Relaxed structures: Ca2MgCu4

In Ca2MgCu4, one Mg atom in 4 was replaced by Sc or Cd. All runs used one cell of 28 atoms, in which the atoms and the lattice relaxed.

Ca2MgCu4 (I4/mcm), relaxed in r2SCAN (our DFT code):
{"group": "I4/mcm", "cell": {"a": 7.515, "c": 10.151}, "sites": [["Ca", "8h", 0.1631, 0.3369, 0], ["Cu", "16l", 0.1462, 0.3538, 0.2921], ["Mg", "4a", 0, 0, 0.25]]}

Ca2MgCu4 (I4/mcm), relaxed in PBEsol (our DFT code):
{"group": "I4/mcm", "cell": {"a": 7.491, "c": 9.941}, "sites": [["Ca", "8h", 0.1624, 0.3376, 0], ["Cu", "16l", 0.1461, 0.3539, 0.2945], ["Mg", "4a", 0, 0, 0.25]]}

Ca2MgCu4 (I4/mcm), relaxed in BEEF-vdW (VASP):
{"group": "I4/mcm", "cell": {"a": 7.686, "c": 10.159}, "sites": [["Ca", "8h", 0.1628, 0.3372, 0], ["Cu", "16l", 0.146, 0.354, 0.2977], ["Mg", "4a", 0, 0, 0.25]]}

Ca2MgCu4 (I4/mcm), relaxed in HSE06 (our DFT code):
{"group": "I4/mcm", "cell": {"a": 7.671, "c": 10.121}, "sites": [["Ca", "8h", 0.1632, 0.3368, 0], ["Cu", "16l", 0.146, 0.354, 0.2942], ["Mg", "4a", 0, 0, 0.25]]}

Sc substituting for Mg in Ca2MgCu4 (I4/mcm), 1 in 4, relaxed in r2SCAN (our DFT code):
{"group": "P422", "cell": {"a": 7.474, "c": 10.307}, "sites": [["Ca", "8p", 0.1638, 0.3352, 0.7519], ["Cu", "8p", 0.1457, 0.3531, 0.4561], ["Cu", "8p", 0.1462, 0.354, 0.0415], ["Mg", "1a", 0, 0, 0], ["Mg", "1c", 0.5, 0.5, 0], ["Mg", "1d", 0.5, 0.5, 0.5], ["Sc", "1b", 0, 0, 0.5]]}

Sc substituting for Mg in Ca2MgCu4 (I4/mcm), 1 in 4, relaxed in PBEsol (our DFT code):
{"group": "P422", "cell": {"a": 7.427, "c": 10.168}, "sites": [["Ca", "8p", 0.163, 0.3355, 0.7516], ["Cu", "8p", 0.1456, 0.353, 0.4542], ["Cu", "8p", 0.1461, 0.354, 0.0438], ["Mg", "1a", 0, 0, 0], ["Mg", "1c", 0.5, 0.5, 0], ["Mg", "1d", 0.5, 0.5, 0.5], ["Sc", "1b", 0, 0, 0.5]]}

Sc substituting for Mg in Ca2MgCu4 (I4/mcm), 1 in 4, relaxed in BEEF-vdW (VASP):
{"group": "P422", "cell": {"a": 7.596, "c": 10.45}, "sites": [["Ca", "8p", 0.1633, 0.3344, 0.7515], ["Cu", "8p", 0.1453, 0.353, 0.4508], ["Cu", "8p", 0.146, 0.3542, 0.0473], ["Mg", "1a", 0, 0, 0], ["Mg", "1c", 0.5, 0.5, 0], ["Mg", "1d", 0.5, 0.5, 0.5], ["Sc", "1b", 0, 0, 0.5]]}

Sc substituting for Mg in Ca2MgCu4 (I4/mcm), 1 in 4, relaxed in HSE06 (our DFT code):
{"group": "P422", "cell": {"a": 7.594, "c": 10.385}, "sites": [["Ca", "8p", 0.1641, 0.3344, 0.7521], ["Cu", "8p", 0.1453, 0.3529, 0.4542], ["Cu", "8p", 0.1459, 0.3541, 0.0432], ["Mg", "1a", 0, 0, 0], ["Mg", "1c", 0.5, 0.5, 0], ["Mg", "1d", 0.5, 0.5, 0.5], ["Sc", "1b", 0, 0, 0.5]]}

Cd substituting for Mg in Ca2MgCu4 (I4/mcm), 1 in 4, relaxed in r2SCAN (our DFT code):
{"group": "P422", "cell": {"a": 7.505, "c": 10.142}, "sites": [["Ca", "8p", 0.1621, 0.3357, 0.7496], ["Cd", "1b", 0, 0, 0.5], ["Cu", "8p", 0.1463, 0.3538, 0.0425], ["Cu", "8p", 0.1464, 0.3543, 0.4575], ["Mg", "1a", 0, 0, 0], ["Mg", "1c", 0.5, 0.5, 0], ["Mg", "1d", 0.5, 0.5, 0.5]]}

Cd substituting for Mg in Ca2MgCu4 (I4/mcm), 1 in 4, relaxed in PBEsol (our DFT code):
{"group": "P422", "cell": {"a": 7.475, "c": 9.946}, "sites": [["Ca", "8p", 0.161, 0.3357, 0.7495], ["Cd", "1b", 0, 0, 0.5], ["Cu", "8p", 0.1462, 0.3542, 0.4553], ["Cu", "8p", 0.1462, 0.354, 0.0448], ["Mg", "1a", 0, 0, 0], ["Mg", "1c", 0.5, 0.5, 0], ["Mg", "1d", 0.5, 0.5, 0.5]]}

Cd substituting for Mg in Ca2MgCu4 (I4/mcm), 1 in 4, relaxed in BEEF-vdW (VASP):
{"group": "P422", "cell": {"a": 7.689, "c": 10.134}, "sites": [["Ca", "8p", 0.1617, 0.3364, 0.7497], ["Cd", "1b", 0, 0, 0.5], ["Cu", "8p", 0.1461, 0.3541, 0.048], ["Cu", "8p", 0.1467, 0.3554, 0.452], ["Mg", "1a", 0, 0, 0], ["Mg", "1c", 0.5, 0.5, 0], ["Mg", "1d", 0.5, 0.5, 0.5]]}

Cd substituting for Mg in Ca2MgCu4 (I4/mcm), 1 in 4, relaxed in HSE06 (our DFT code):
{"group": "P422", "cell": {"a": 7.662, "c": 10.111}, "sites": [["Ca", "8p", 0.1623, 0.3356, 0.7497], ["Cd", "1b", 0, 0, 0.5], ["Cu", "8p", 0.146, 0.3541, 0.0445], ["Cu", "8p", 0.1461, 0.3546, 0.4557], ["Mg", "1a", 0, 0, 0], ["Mg", "1c", 0.5, 0.5, 0], ["Mg", "1d", 0.5, 0.5, 0.5]]}
